Relaxed structures: MgCaO2

In MgCaO2, one Ca atom in 7 was replaced by Li or In. All runs used one cell of 28 atoms, in which the atoms and the lattice relaxed.

Li substituting for Ca in MgCaO2 (R-3m), 1 in 7, relaxed in PBEsol (VASP):
{"group": "R-3", "cell": {"a": 8.34, "c": 15.583}, "sites": [["Ca", "18f", 0.0527, 0.8073, 0.6664], ["Li", "3a", 0, 0, 0], ["Mg", "3b", 0, 0, 0.5], ["Mg", "18f", 0.047, 0.8134, 0.1649], ["O", "6c", 0, 0, 0.2431], ["O", "18f", 0.0475, 0.8116, 0.9077], ["O", "18f", 0.0487, 0.8102, 0.4251]]}

In substituting for Ca in MgCaO2 (R-3m), 1 in 7, spin-polarized, relaxed in PBEsol (VASP):
{"group": "R-3", "cell": {"a": 8.435, "c": 15.735}, "sites": [["Ca", "18f", 0.0484, 0.2393, 0.1669], ["In", "3b", 0, 0, 0.5], ["Mg", "3a", 0, 0, 0], ["Mg", "18f", 0.0506, 0.2381, 0.6665], ["O", "6c", 0, 0, 0.2573], ["O", "18f", 0.0469, 0.2373, 0.924], ["O", "18f", 0.0482, 0.2408, 0.4059]]}
